Relaxed structures from a DFT study of Ti on In's site in InSb (F-43m)

They can include metastable forms and reference structures, such as a clean host or a free molecule. Learned potentials proposed many of the starting structures, and made any amorphous part.

A periodic cell (In26Sb27Ti, charge +1), relaxed in r2SCAN+rVV10:
54
Lattice="9.7811 0 -9.7811 0 9.7811 -9.7811 9.7811 9.7811 0" pbc="T T T"
Sb 11.287 11.323 -18.064
Sb 17.95 17.973 -17.951
Sb 14.659 14.659 -17.927
In 9.798 6.52 -16.283
In 13.028 9.813 -16.313
Sb 11.416 8.166 -14.67
Sb 8.16 11.41 -14.653
Sb 14.671 11.446 -14.673
Sb 11.419 14.658 -14.688
Sb 17.927 14.663 -14.657
Sb 14.672 17.931 -14.671
In 6.524 6.528 -13.034
In 9.784 9.772 -13.028
In 16.313 9.809 -13.031
In 13.03 13.044 -13.027
Sb 11.412 4.907 -11.412
Sb 8.152 8.148 -11.409
Sb 14.671 8.165 -11.415
Sb 4.913 11.409 -11.402
Sb 11.409 11.406 -11.411
Sb 8.166 14.67 -11.401
Sb 14.681 14.662 -11.414
Sb 11.402 17.972 -11.382
Sb 18.039 11.343 -11.296
In 3.281 6.519 -9.752
In 9.781 6.528 -9.78
In 6.536 9.774 -9.775
In 13.028 9.771 -9.785
In 9.783 13.025 -9.78
Ti 9.769 19.459 -9.793
In 6.522 3.262 -9.75
Sb 11.408 8.146 -8.153
Sb 8.155 11.408 -8.151
Sb 14.647 11.408 -8.158
Sb 11.398 14.669 -8.16
Sb 8.149 4.907 -8.149
Sb 4.896 8.168 -8.141
In 6.507 0.048 -6.506
In 3.256 3.28 -6.518
In 9.76 3.257 -6.531
In 6.515 6.531 -6.505
In 13.041 6.529 -6.524
In 9.777 9.77 -6.532
In 6.536 13.046 -6.531
Sb 4.89 4.889 -4.89
Sb 8.151 8.163 -4.886
Sb 11.4 11.407 -4.909
In 3.275 0.048 -3.27
In 0.025 3.26 -3.252
In 6.526 3.281 -3.257
In 3.272 6.532 -3.268
In 9.778 6.517 -3.272
In 3.254 3.259 -0.025
In 6.508 6.517 -0.015

A periodic cell (In26Sb27Ti, charge -1, net moment 2 μB), relaxed in r2SCAN+rVV10:
54
Lattice="9.7811 0 -9.7811 0 9.7811 -9.7811 9.7811 9.7811 0" pbc="T T T"
In 13.019 13.022 -19.537
In 16.31 16.311 -19.529
Sb 11.347 11.363 -17.996
Sb 17.962 17.96 -17.964
Sb 14.662 14.662 -17.937
In 13.024 9.833 -16.32
In 9.807 13.024 -16.324
In 16.304 13.049 -16.3
In 13.049 16.299 -16.296
In 19.533 16.315 -16.309
In 16.318 19.54 -16.319
Sb 11.415 8.157 -14.687
Sb 8.147 11.416 -14.682
Sb 14.674 11.418 -14.67
Sb 11.409 14.662 -14.681
Sb 17.936 14.668 -14.665
Sb 14.669 17.944 -14.672
In 9.78 9.78 -13.053
In 13.044 6.539 -13.04
In 16.324 9.83 -13.018
In 6.526 13.045 -13.036
In 13.043 13.048 -13.039
In 19.537 13.029 -13.02
In 9.819 16.308 -13.033
In 16.295 16.301 -13.047
In 13.024 19.54 -13.023
Sb 11.419 4.889 -11.418
Sb 8.15 8.147 -11.413
Sb 14.687 8.157 -11.412
Sb 4.882 11.415 -11.413
Sb 11.409 11.408 -11.411
Sb 8.151 14.684 -11.411
Sb 14.677 14.668 -11.406
Sb 11.38 17.96 -11.377
Sb 17.994 11.372 -11.348
In 9.782 6.509 -9.779
In 6.512 9.78 -9.781
In 13.052 9.781 -9.777
In 16.321 13.027 -9.805
In 9.782 13.051 -9.779
In 13.034 16.316 -9.806
Ti 9.775 19.506 -9.785
Sb 8.153 11.407 -8.151
Sb 11.411 14.685 -8.15
Sb 8.143 4.888 -8.143
Sb 11.41 8.148 -8.149
Sb 4.878 8.157 -8.145
Sb 14.678 11.417 -8.148
In 3.257 3.266 -6.522
In 6.525 6.539 -6.515
In 9.784 9.781 -6.506
Sb 4.891 4.895 -4.89
Sb 8.151 8.155 -4.871
Sb 11.413 11.418 -4.88

A periodic cell (In26Sb27Ti, charge -3, net moment 2 μB), relaxed in r2SCAN+rVV10:
54
Lattice="9.7811 0 -9.7811 0 9.7811 -9.7811 9.7811 9.7811 0" pbc="T T T"
In 13.094 13.084 -19.513
Sb 18.275 17.905 -18.285
Sb 11.44 11.476 -17.895
Sb 14.685 14.754 -17.887
In 16.522 19.273 -16.543
In 13.036 9.796 -16.304
In 16.297 13.06 -16.302
In 9.834 13.096 -16.244
In 13.163 16.435 -16.179
Sb 8.117 11.365 -14.794
Sb 11.393 8.128 -14.706
Sb 14.67 11.416 -14.671
Sb 17.903 14.732 -14.68
Sb 11.46 14.758 -14.649
Sb 14.707 18.232 -14.634
In 9.757 9.805 -13.09
In 6.455 12.893 -13.095
In 19.511 13.07 -13.062
In 16.218 16.394 -13.124
In 13.038 6.537 -13.033
In 16.318 9.817 -13.028
In 13.045 13.062 -13.04
In 9.768 16.27 -12.974
In 12.768 19.266 -12.844
Sb 4.748 11.345 -11.457
Sb 8.072 14.557 -11.48
Sb 11.41 4.893 -11.402
Sb 14.704 8.144 -11.398
Sb 8.14 8.159 -11.425
Sb 11.416 11.393 -11.423
Sb 17.959 11.41 -11.393
Sb 14.668 14.732 -11.434
Sb 11.038 17.9 -11.076
In 9.797 6.557 -9.766
In 6.468 9.804 -9.814
In 13.088 9.813 -9.757
In 9.77 13.041 -9.792
In 16.288 13.061 -9.835
In 6.594 16.277 -9.774
In 12.95 16.28 -9.804
Ti 9.821 0.232 -9.741
Sb 8.159 4.892 -8.155
Sb 4.85 8.131 -8.175
Sb 8.132 11.393 -8.152
Sb 11.446 8.17 -8.116
Sb 14.79 11.375 -8.119
Sb 11.46 14.568 -8.107
In 9.767 16.273 -6.605
In 6.523 6.536 -6.534
In 9.799 9.813 -6.481
In 13.086 12.924 -6.486
Sb 4.888 4.881 -4.894
Sb 8.157 8.142 -4.867
Sb 11.435 11.386 -4.789

A periodic cell (In26Sb27Ti, charge -2, net moment 3 μB), relaxed in r2SCAN+rVV10:
54
Lattice="9.7811 0 -9.7811 0 9.7811 -9.7811 9.7811 9.7811 0" pbc="T T T"
In 13.034 13.026 -19.525
In 16.333 16.318 -19.51
Sb 18.022 18.013 -18.04
Sb 11.389 11.379 -17.948
Sb 14.666 14.671 -17.93
In 16.343 19.508 -16.352
In 13.035 9.804 -16.309
In 9.816 13.029 -16.306
In 16.29 13.048 -16.29
In 13.057 16.296 -16.286
In 19.498 16.325 -16.344
Sb 11.402 8.137 -14.696
Sb 8.14 11.408 -14.69
Sb 14.671 11.404 -14.671
Sb 11.417 14.67 -14.675
Sb 17.934 14.671 -14.664
Sb 14.671 17.964 -14.673
In 9.783 9.78 -13.058
In 16.281 16.294 -13.058
In 13.038 6.536 -13.036
In 16.317 9.815 -13.025
In 6.529 13.037 -13.033
In 13.052 13.046 -13.05
In 19.518 13.012 -13.022
In 9.836 16.316 -13.01
In 12.994 19.509 -13
Sb 11.414 4.872 -11.419
Sb 8.146 8.144 -11.417
Sb 14.692 8.144 -11.406
Sb 17.989 11.337 -11.358
Sb 4.872 11.408 -11.42
Sb 11.412 11.409 -11.413
Sb 8.147 14.687 -11.415
Sb 14.677 14.671 -11.404
Sb 11.305 18.013 -11.323
Ti 9.808 0.052 -9.756
In 9.782 6.504 -9.78
In 6.507 9.781 -9.779
In 13.058 9.781 -9.78
In 16.322 13.01 -9.827
In 9.781 13.058 -9.78
In 12.997 16.327 -9.84
Sb 4.87 8.138 -8.159
Sb 8.141 4.873 -8.148
Sb 11.414 8.146 -8.147
Sb 8.148 11.411 -8.145
Sb 14.687 11.415 -8.144
Sb 11.413 14.691 -8.147
In 6.529 6.538 -6.521
In 9.782 9.782 -6.501
In 13.035 13.043 -6.528
Sb 4.891 4.893 -4.89
Sb 8.158 8.144 -4.865
Sb 11.42 11.416 -4.874

A periodic cell (In26Sb27Ti, net moment 1 μB), relaxed in r2SCAN+rVV10:
54
Lattice="9.7811 0 -9.7811 0 9.7811 -9.7811 9.7811 9.7811 0" pbc="T T T"
Sb 11.317 11.333 -18.032
Sb 14.651 14.655 -17.934
Sb 17.922 17.951 -17.947
In 9.781 6.531 -16.293
In 13.022 9.829 -16.324
Sb 11.419 8.168 -14.679
Sb 8.157 11.415 -14.668
Sb 14.668 11.429 -14.674
Sb 11.411 14.663 -14.68
Sb 17.932 14.664 -14.663
Sb 14.671 17.932 -14.671
In 9.785 3.254 -13.023
In 6.521 6.523 -13.037
In 13.046 6.537 -13.046
In 9.784 9.779 -13.039
In 16.316 9.83 -13.022
In 13.039 13.048 -13.033
Sb 11.418 4.899 -11.413
Sb 8.154 8.149 -11.41
Sb 14.673 8.165 -11.418
Sb 4.902 11.423 -11.408
Sb 11.41 11.41 -11.409
Sb 8.158 14.684 -11.402
Sb 14.687 14.658 -11.407
Sb 11.43 17.959 -11.386
Sb 18.019 11.344 -11.323
In 6.545 3.243 -9.784
In 13.016 3.24 -9.775
In 3.284 6.521 -9.777
In 9.781 6.517 -9.779
In 16.28 6.519 -9.775
In 6.523 9.778 -9.781
In 13.04 9.778 -9.778
In 9.781 13.039 -9.779
Ti 9.771 19.443 -9.786
Sb 11.407 8.149 -8.151
Sb 8.15 11.41 -8.152
Sb 14.662 11.42 -8.154
Sb 11.405 14.681 -8.158
Sb 8.144 4.897 -8.148
Sb 4.891 8.166 -8.139
In 6.513 0.019 -6.516
In 9.783 3.249 -6.542
In 3.253 3.278 -6.519
In 6.522 6.536 -6.51
In 13.042 6.523 -6.521
In 9.778 9.777 -6.521
In 6.524 13.048 -6.526
Sb 4.891 4.895 -4.889
Sb 8.146 8.166 -4.877
Sb 11.405 11.414 -4.895
In 3.272 0.023 -3.262
In 6.533 3.28 -3.258
In 9.793 6.533 -3.26

A periodic cell (In63Sb64Ti, charge +1), relaxed in r2SCAN+rVV10:
128
Lattice="-13.0415 0 13.0415 0 13.0415 13.0415 -13.0415 13.0415 0" pbc="T T T"
In -3.257 3.257 0.023
In -6.512 6.518 0.008
In -9.773 9.783 0.016
In -0.02 3.254 3.249
In -3.268 0.029 3.267
In -6.53 3.274 3.265
In -9.781 6.528 3.264
In -3.268 6.533 3.271
In -13.034 9.784 3.268
In -6.521 9.788 3.271
Sb -4.892 4.894 4.893
Sb -8.151 8.156 4.892
Sb -11.412 11.424 4.892
Sb -14.666 14.671 4.904
In -6.521 0.012 6.521
In -9.781 3.274 6.516
In -3.261 3.275 6.526
In -13.037 6.519 6.531
In -6.521 6.528 6.521
In -16.3 9.789 6.531
In -9.775 9.789 6.519
In -3.264 9.788 6.526
In -13.038 13.038 6.538
In -9.785 16.308 6.529
Sb -8.149 4.894 8.15
Sb -11.41 8.163 8.149
Sb -4.889 8.155 8.152
Sb -14.672 11.415 8.16
Sb -8.151 11.422 8.152
Sb -17.927 14.675 8.153
Sb -11.411 14.677 8.155
Sb -14.666 17.938 8.156
In -9.773 0.03 9.775
In -13.023 3.256 9.789
In -6.512 3.275 9.777
In -16.299 6.53 9.785
In -9.772 6.533 9.772
In -3.259 6.529 9.78
In -19.555 9.789 9.787
In -13.038 9.787 9.785
In -6.518 9.788 9.774
In -16.297 13.049 9.785
In -9.784 13.043 9.782
In -13.042 16.303 9.784
In -6.528 16.306 9.786
In -9.783 19.563 9.789
Sb -11.412 4.907 11.411
Sb -14.672 8.162 11.411
Sb -8.149 8.162 11.411
Sb -17.92 11.415 11.412
Sb -11.412 11.419 11.412
Sb -4.891 11.423 11.412
Sb -21.175 14.671 11.415
Sb -14.668 14.676 11.414
Sb -8.156 14.676 11.411
Sb -17.924 17.938 11.416
Sb -11.41 17.93 11.412
Sb -14.663 21.192 11.416
In -9.788 3.256 13.017
In -13.042 6.54 13.041
In -6.53 6.517 13.035
In -16.297 9.786 13.046
In -9.786 9.786 13.037
In -3.266 9.781 13.029
In -19.543 13.038 13.045
In -13.041 13.045 13.042
In -6.539 13.036 13.037
In -16.297 16.302 13.04
In -9.784 16.301 13.044
In -13.04 19.55 13.043
Ti -13.044 26.024 13.037
Sb -24.553 14.596 14.565
Sb -14.633 24.509 14.628
Sb -14.671 4.907 14.671
Sb -17.933 8.162 14.674
Sb -11.411 8.16 14.672
Sb -21.187 11.425 14.674
Sb -14.67 11.418 14.671
Sb -8.16 11.413 14.671
Sb -17.925 14.676 14.673
Sb -11.413 14.675 14.671
Sb -4.908 14.67 14.669
Sb -21.209 17.919 14.677
Sb -14.67 17.931 14.673
Sb -8.158 17.938 14.669
Sb -17.936 21.195 14.675
Sb -11.417 21.192 14.669
In -9.783 6.53 16.298
In -13.044 9.786 16.298
In -6.527 9.789 16.298
In -16.298 13.043 16.301
In -9.785 13.047 16.299
In -22.838 13.056 16.287
In -19.553 16.307 16.298
In -13.039 16.302 16.3
In -16.296 19.564 16.297
Sb -14.671 8.162 17.935
Sb -17.929 11.421 17.934
Sb -11.41 11.413 17.924
Sb -21.204 14.69 17.92
Sb -14.671 14.676 17.929
Sb -8.156 14.675 17.932
Sb -24.446 17.919 17.912
Sb -17.932 17.945 17.933
Sb -11.416 17.938 17.928
Sb -21.19 21.196 17.931
Sb -14.676 21.196 17.938
Sb -17.93 24.45 17.931
In -13.045 13.036 19.546
In -13.045 6.516 19.552
In -9.781 9.788 19.553
In -19.563 13.049 19.561
In -16.298 16.308 19.555
In -19.561 19.571 19.563
Sb -14.669 11.422 21.194
Sb -17.922 14.688 21.202
Sb -11.416 14.671 21.18
Sb -21.19 17.945 21.193
Sb -14.677 17.922 21.209
Sb -24.445 21.193 21.187
Sb -17.934 21.197 21.195
Sb -21.194 24.45 21.195
In -13.045 9.781 22.816
In -16.288 13.055 22.836
Sb -17.917 17.922 24.448
Sb -21.188 21.197 24.452
Sb -24.49 24.508 24.497
Sb -14.575 14.6 24.556

A periodic cell (In63Sb64Ti, charge +1), relaxed in r2SCAN+rVV10 with forces of up to 0.10 eV/Å left:
128
Lattice="-13.0415 0 13.0415 0 13.0415 13.0415 -13.0415 13.0415 0" pbc="T T T"
In -3.26 3.257 0.018
In -6.518 6.523 0.011
In -9.788 9.787 0.011
In -3.257 0.008 3.256
In -6.525 3.268 3.27
In -0.015 3.257 3.256
In -9.778 6.528 3.267
In -3.266 6.529 3.267
In -13.031 9.788 3.257
In -6.519 9.785 3.264
In -9.784 13.029 3.257
Sb -4.893 4.897 4.893
Sb -8.15 8.159 4.892
Sb -11.416 11.419 4.896
Sb -14.671 14.668 4.895
In -6.52 0.01 6.522
In -9.778 3.269 6.524
In -3.263 3.269 6.521
In -13.036 6.524 6.526
In -6.52 6.53 6.522
In -0.006 6.523 6.516
In -16.3 9.786 6.529
In -9.778 9.785 6.524
In -3.263 9.784 6.519
In -13.043 13.046 6.533
In -6.521 13.04 6.52
In -9.783 16.304 6.523
Sb -8.148 4.897 8.151
Sb -11.414 8.159 8.153
Sb -4.889 8.158 8.151
Sb -14.673 11.415 8.156
Sb -8.153 11.42 8.153
Sb -17.926 14.673 8.151
Sb -11.411 14.678 8.153
Sb -14.668 17.935 8.151
In -9.785 0.008 9.787
In -13.027 3.256 9.786
In -6.516 3.268 9.775
In -16.298 6.525 9.788
In -9.776 6.53 9.776
In -3.261 6.526 9.776
In -19.557 9.787 9.786
In -13.041 9.789 9.786
In -6.522 9.784 9.778
In -0.008 9.787 9.785
In -16.298 13.05 9.786
In -9.784 13.05 9.784
In -3.257 13.028 9.785
In -13.04 16.307 9.784
In -6.524 16.302 9.784
In -9.78 19.564 9.783
Sb -11.413 4.9 11.412
Sb -14.671 8.157 11.412
Sb -8.153 8.159 11.413
Sb -17.925 11.415 11.411
Sb -11.411 11.419 11.411
Sb -4.896 11.418 11.418
Sb -21.184 14.669 11.41
Sb -14.668 14.678 11.413
Sb -8.155 14.677 11.413
Sb -17.927 17.935 11.411
Sb -11.405 17.932 11.411
Sb -14.664 21.188 11.416
Ti -13.042 0.023 13.044
In -9.782 3.258 13.024
In -13.043 6.53 13.041
In -6.522 6.523 13.032
In -16.296 9.789 13.044
In -9.786 9.789 13.04
In -3.254 9.787 13.03
In -19.55 13.046 13.041
In -13.04 13.048 13.042
In -6.533 13.045 13.043
In -16.298 16.306 13.042
In -9.781 16.305 13.046
In -13.04 19.549 13.043
Sb -24.513 14.61 14.608
Sb -14.596 24.529 14.597
Sb -14.671 4.9 14.671
Sb -17.929 8.159 14.67
Sb -11.412 8.156 14.668
Sb -21.187 11.418 14.665
Sb -14.668 11.419 14.67
Sb -8.157 11.414 14.673
Sb -17.926 14.677 14.67
Sb -11.412 14.677 14.672
Sb -4.9 14.67 14.674
Sb -21.197 17.927 14.671
Sb -14.671 17.931 14.677
Sb -8.153 17.936 14.675
Sb -17.925 21.201 14.673
Sb -11.418 21.189 14.668
In -9.785 6.526 16.295
In -13.042 9.787 16.297
In -6.525 9.787 16.297
In -16.297 13.049 16.3
In -9.785 13.049 16.3
In -19.558 16.303 16.298
In -13.039 16.305 16.304
In -16.301 19.564 16.301
Sb -14.669 8.159 17.929
Sb -17.928 11.42 17.929
Sb -11.409 11.413 17.926
Sb -21.198 14.678 17.924
Sb -14.67 14.678 17.931
Sb -8.156 14.673 17.934
Sb -24.451 17.928 17.923
Sb -17.932 17.934 17.933
Sb -11.412 17.937 17.933
Sb -21.191 21.191 17.928
Sb -14.676 21.202 17.927
Sb -17.926 24.45 17.927
In -9.781 9.785 19.556
In -13.04 13.044 19.55
In -16.301 16.303 19.56
In -19.562 19.566 19.562
Sb -14.665 11.417 21.187
Sb -17.926 14.676 21.199
Sb -11.412 14.667 21.188
Sb -21.19 17.933 21.191
Sb -14.674 17.927 21.201
Sb -24.448 21.201 21.196
Sb -17.932 21.192 21.195
Sb -21.197 24.45 21.199
Sb -14.611 14.61 24.517
Sb -17.927 17.927 24.454
Sb -21.197 21.202 24.452
Sb -24.533 24.532 24.532

A periodic cell (In63Sb64Ti, net moment 1 μB), relaxed in r2SCAN+rVV10 with forces of up to 0.15 eV/Å left:
128
Lattice="-13.0415 0 13.0415 0 13.0415 13.0415 -13.0415 13.0415 0" pbc="T T T"
In -6.511 6.515 0.009
In -6.519 3.261 3.264
In -9.781 6.528 3.263
Sb -4.892 4.897 4.891
Sb -8.15 8.159 4.89
Sb -11.411 11.42 4.88
Sb -14.667 14.673 4.882
In -6.521 0.003 6.52
In -9.783 3.261 6.528
In -3.259 3.262 6.512
In -13.038 6.519 6.527
In -6.521 6.529 6.521
In -0.004 6.52 6.515
In -16.299 9.786 6.519
In -9.783 9.793 6.515
In -13.039 13.044 6.516
Sb -8.149 4.896 8.149
Sb -11.409 8.159 8.147
Sb -14.669 11.416 8.148
Sb -8.153 11.42 8.149
Sb -17.929 14.674 8.146
Sb -11.411 14.677 8.147
Sb -14.674 17.934 8.148
Sb -4.891 8.159 8.152
In -13.05 3.244 9.807
In -6.521 3.262 9.777
In -16.299 6.522 9.783
In -9.78 6.527 9.778
In -3.26 6.529 9.779
In -19.555 9.783 9.782
In -13.042 9.784 9.78
In -6.519 9.793 9.781
In -22.821 13.043 9.785
In -16.3 13.044 9.778
In -9.783 13.05 9.78
In -13.041 16.307 9.779
In -6.521 16.305 9.784
In -9.778 19.561 9.781
Sb -11.406 4.892 11.41
Sb -14.668 8.152 11.412
Sb -8.151 8.159 11.408
Sb -17.928 11.416 11.411
Sb -11.411 11.416 11.408
Sb -4.888 11.419 11.413
Sb -21.192 14.676 11.413
Sb -14.67 14.675 11.409
Sb -8.153 14.677 11.414
Sb -17.931 17.934 11.406
Sb -11.413 17.937 11.412
Sb -14.674 21.2 11.412
In -13.043 6.515 13.041
In -6.531 6.516 13.033
In -22.81 9.78 13.034
In -16.299 9.784 13.041
In -9.786 9.783 13.04
In -19.561 13.044 13.04
In -13.04 13.045 13.04
In -6.524 13.042 13.043
In -16.3 16.306 13.039
In -9.783 16.307 13.044
In -13.042 19.571 13.041
Ti -13.038 25.991 13.042
In -3.272 9.78 13.051
In -22.843 16.285 13.052
Sb -24.527 14.604 14.593
Sb -14.653 24.475 14.642
Sb -14.678 4.891 14.672
Sb -17.931 8.16 14.674
Sb -11.415 8.152 14.669
Sb -21.194 11.419 14.671
Sb -14.669 11.416 14.67
Sb -8.157 11.414 14.671
Sb -17.93 14.676 14.668
Sb -11.412 14.675 14.674
Sb -4.89 14.674 14.667
Sb -21.202 17.925 14.668
Sb -14.67 17.936 14.669
Sb -8.151 17.934 14.677
Sb -17.943 21.184 14.674
Sb -11.408 21.199 14.67
In -13.032 3.245 16.275
In -16.303 6.528 16.305
In -9.785 6.522 16.298
In -19.563 9.793 16.304
In -13.041 9.785 16.301
In -6.529 9.783 16.3
In -16.299 13.047 16.3
In -9.784 13.044 16.305
In -3.261 13.042 16.297
In -22.844 13.065 16.276
In -19.563 16.304 16.298
In -13.042 16.307 16.303
In -16.304 19.56 16.302
In -13.049 22.829 16.299
Sb -14.673 8.16 17.935
Sb -17.928 11.42 17.933
Sb -11.415 11.415 17.935
Sb -21.198 14.672 17.921
Sb -14.67 14.676 17.933
Sb -8.153 14.674 17.935
Sb -24.459 17.926 17.92
Sb -17.933 17.93 17.934
Sb -11.408 17.933 17.934
Sb -21.197 21.193 17.933
Sb -14.671 21.19 17.931
Sb -17.933 24.452 17.928
In -16.3 9.792 19.57
In -9.784 9.785 19.563
In -19.563 13.048 19.561
In -13.045 13.043 19.567
In -22.824 16.305 19.554
In -16.3 16.302 19.568
In -19.562 19.566 19.561
Sb -14.672 11.42 21.204
Sb -17.927 14.672 21.201
Sb -11.416 14.672 21.2
Sb -21.192 17.931 21.188
Sb -14.667 17.924 21.204
Sb -24.452 21.19 21.192
Sb -17.927 21.194 21.19
Sb -21.191 24.452 21.195
In -16.282 13.065 22.849
In -26.073 22.83 22.826
Sb -14.595 14.601 24.531
Sb -17.923 17.925 24.455
Sb -21.18 21.184 24.451
Sb -24.469 24.476 24.483
In -16.282 16.284 26.07

A periodic cell (In26Sb27Ti, charge +1), relaxed in HSE06:
54
Lattice="9.7811 0 -9.7811 0 9.7811 -9.7811 9.7811 9.7811 0" pbc="T T T"
Sb 11.287 11.323 -18.064
Sb 17.95 17.973 -17.951
Sb 14.659 14.659 -17.927
In 9.798 6.52 -16.283
In 13.028 9.813 -16.313
Sb 11.416 8.166 -14.67
Sb 8.16 11.41 -14.653
Sb 14.671 11.446 -14.673
Sb 11.419 14.658 -14.688
Sb 17.927 14.663 -14.657
Sb 14.672 17.931 -14.671
In 6.524 6.528 -13.034
In 9.784 9.772 -13.028
In 16.313 9.809 -13.031
In 13.03 13.044 -13.027
Sb 11.412 4.907 -11.412
Sb 8.152 8.148 -11.409
Sb 14.671 8.165 -11.415
Sb 4.913 11.409 -11.402
Sb 11.409 11.406 -11.411
Sb 8.166 14.67 -11.401
Sb 14.681 14.662 -11.414
Sb 11.402 17.972 -11.382
Sb 18.039 11.343 -11.296
In 3.281 6.519 -9.752
In 9.781 6.528 -9.78
In 6.536 9.774 -9.775
In 13.028 9.771 -9.785
In 9.783 13.025 -9.78
Ti 9.769 19.459 -9.793
In 6.522 3.262 -9.75
Sb 11.408 8.146 -8.153
Sb 8.155 11.408 -8.151
Sb 14.647 11.408 -8.158
Sb 11.398 14.669 -8.16
Sb 8.149 4.907 -8.149
Sb 4.896 8.168 -8.141
In 6.507 0.048 -6.506
In 3.256 3.28 -6.518
In 9.76 3.257 -6.531
In 6.515 6.531 -6.505
In 13.041 6.529 -6.524
In 9.777 9.77 -6.532
In 6.536 13.046 -6.531
Sb 4.89 4.889 -4.89
Sb 8.151 8.163 -4.886
Sb 11.4 11.407 -4.909
In 3.275 0.048 -3.27
In 0.025 3.26 -3.252
In 6.526 3.281 -3.257
In 3.272 6.532 -3.268
In 9.778 6.517 -3.272
In 3.254 3.259 -0.025
In 6.508 6.517 -0.015

A periodic cell (In26Sb27Ti, net moment 1 μB), relaxed in HSE06:
54
Lattice="9.7811 0 -9.7811 0 9.7811 -9.7811 9.7811 9.7811 0" pbc="T T T"
Sb 11.334 11.343 -18.023
Sb 14.651 14.654 -17.936
Sb 17.911 17.946 -17.944
In 9.778 6.531 -16.297
In 13.024 9.825 -16.323
Sb 11.417 8.166 -14.681
Sb 8.155 11.417 -14.669
Sb 14.669 11.425 -14.673
Sb 11.405 14.662 -14.679
Sb 17.937 14.662 -14.663
Sb 14.671 17.934 -14.671
In 9.784 3.249 -13.021
In 6.523 6.521 -13.039
In 13.044 6.535 -13.045
In 9.783 9.78 -13.041
In 16.315 9.825 -13.023
In 13.039 13.047 -13.036
In 9.794 16.315 -13.038
Sb 11.416 4.897 -11.414
Sb 8.153 8.151 -11.411
Sb 14.674 8.164 -11.418
Sb 4.902 11.424 -11.41
Sb 11.41 11.412 -11.409
Sb 8.157 14.686 -11.404
Sb 14.689 14.656 -11.406
Sb 11.44 17.952 -11.39
Sb 17.999 11.357 -11.332
In 6.543 3.245 -9.778
In 13.017 3.241 -9.779
In 3.287 6.517 -9.775
In 9.781 6.517 -9.78
In 16.278 6.515 -9.777
In 6.521 9.78 -9.781
In 13.042 9.78 -9.778
In 9.781 13.043 -9.779
Ti 9.769 19.447 -9.79
Sb 11.408 8.151 -8.151
Sb 8.151 11.412 -8.151
Sb 14.662 11.421 -8.151
Sb 11.407 14.682 -8.155
Sb 8.148 4.896 -8.146
Sb 4.892 8.164 -8.139
In 6.512 0.021 -6.515
In 9.785 3.245 -6.543
In 3.255 3.277 -6.518
In 6.524 6.534 -6.511
In 13.04 6.52 -6.52
In 9.779 9.779 -6.518
In 6.523 13.047 -6.524
Sb 4.891 4.898 -4.889
Sb 8.148 8.165 -4.876
Sb 11.408 11.415 -4.894
In 3.273 0.023 -3.263
In 6.532 3.279 -3.259

A periodic cell (In26Sb27Ti, charge -1, net moment 2 μB), relaxed in HSE06:
54
Lattice="9.7811 0 -9.7811 0 9.7811 -9.7811 9.7811 9.7811 0" pbc="T T T"
In 13.02 13.023 -19.535
In 16.307 16.309 -19.53
Sb 11.361 11.378 -17.982
Sb 14.663 14.662 -17.939
Sb 17.94 17.944 -17.941
In 13.023 9.834 -16.321
In 9.809 13.025 -16.324
In 16.302 13.046 -16.299
In 13.046 16.297 -16.298
In 19.533 16.312 -16.305
In 16.312 19.543 -16.313
Sb 11.417 8.157 -14.687
Sb 8.148 11.418 -14.681
Sb 14.672 11.413 -14.671
Sb 11.406 14.661 -14.68
Sb 17.938 14.666 -14.665
Sb 14.67 17.941 -14.672
In 9.78 9.781 -13.054
In 13.042 6.538 -13.038
In 16.323 9.833 -13.018
In 6.525 13.045 -13.037
In 13.044 13.046 -13.041
In 19.537 13.03 -13.02
In 9.817 16.307 -13.035
In 16.298 16.299 -13.044
In 13.03 19.542 -13.028
Sb 11.418 4.888 -11.416
Sb 8.152 8.151 -11.411
Sb 14.687 8.157 -11.413
Sb 4.883 11.417 -11.413
Sb 11.41 11.409 -11.411
Sb 17.978 11.389 -11.363
Sb 8.151 14.684 -11.412
Sb 14.677 14.666 -11.403
Sb 11.403 17.944 -11.399
In 9.782 6.509 -9.78
In 6.51 9.781 -9.781
In 13.053 9.781 -9.778
In 16.321 13.029 -9.804
In 9.782 13.051 -9.78
In 13.038 16.313 -9.806
Ti 9.774 19.501 -9.786
Sb 11.41 8.15 -8.15
Sb 8.152 11.409 -8.15
Sb 8.145 4.888 -8.144
Sb 4.878 8.157 -8.144
Sb 14.678 11.419 -8.148
Sb 11.412 14.684 -8.149
In 3.258 3.266 -6.521
In 6.526 6.537 -6.518
In 9.783 9.781 -6.506
Sb 4.891 4.9 -4.889
Sb 8.149 8.156 -4.871
Sb 11.413 11.419 -4.88

A periodic cell (In26Sb27Ti, charge -3, net moment 2 μB), relaxed in HSE06:
54
Lattice="9.7811 0 -9.7811 0 9.7811 -9.7811 9.7811 9.7811 0" pbc="T T T"
In 13.096 13.083 -19.516
Sb 18.265 17.886 -18.273
Sb 11.445 11.493 -17.891
Sb 14.682 14.752 -17.892
In 16.517 19.27 -16.541
In 13.03 9.802 -16.312
In 16.296 13.06 -16.303
In 9.83 13.094 -16.242
In 13.155 16.43 -16.186
Sb 8.114 11.365 -14.791
Sb 11.397 8.131 -14.704
Sb 14.668 11.415 -14.674
Sb 17.909 14.733 -14.683
Sb 11.454 14.757 -14.651
Sb 14.706 18.217 -14.636
In 9.758 9.806 -13.092
In 6.46 12.897 -13.091
In 19.511 13.071 -13.063
In 16.224 16.392 -13.121
In 13.043 6.535 -13.036
In 16.321 9.823 -13.024
In 13.044 13.061 -13.042
In 9.769 16.269 -12.973
In 12.774 19.263 -12.848
Sb 4.754 11.35 -11.459
Sb 8.077 14.563 -11.475
Sb 11.414 4.894 -11.406
Sb 14.705 8.145 -11.401
Sb 8.14 8.165 -11.423
Sb 11.417 11.392 -11.422
Sb 17.952 11.427 -11.398
Sb 14.666 14.732 -11.43
Sb 11.054 17.882 -11.085
In 9.796 6.556 -9.767
In 6.464 9.805 -9.812
In 13.092 9.814 -9.758
In 9.77 13.039 -9.791
In 16.286 13.064 -9.832
In 6.592 16.276 -9.775
In 12.953 16.28 -9.8
Ti 9.821 0.22 -9.741
Sb 8.157 4.895 -8.15
Sb 4.853 8.132 -8.17
Sb 8.132 11.392 -8.152
Sb 11.442 8.177 -8.119
Sb 14.788 11.379 -8.119
Sb 11.456 14.572 -8.111
In 9.772 16.274 -6.603
In 6.52 6.534 -6.526
In 9.797 9.815 -6.477
In 13.079 12.924 -6.49
Sb 4.886 4.872 -4.895
Sb 8.155 8.144 -4.863
Sb 11.435 11.389 -4.788
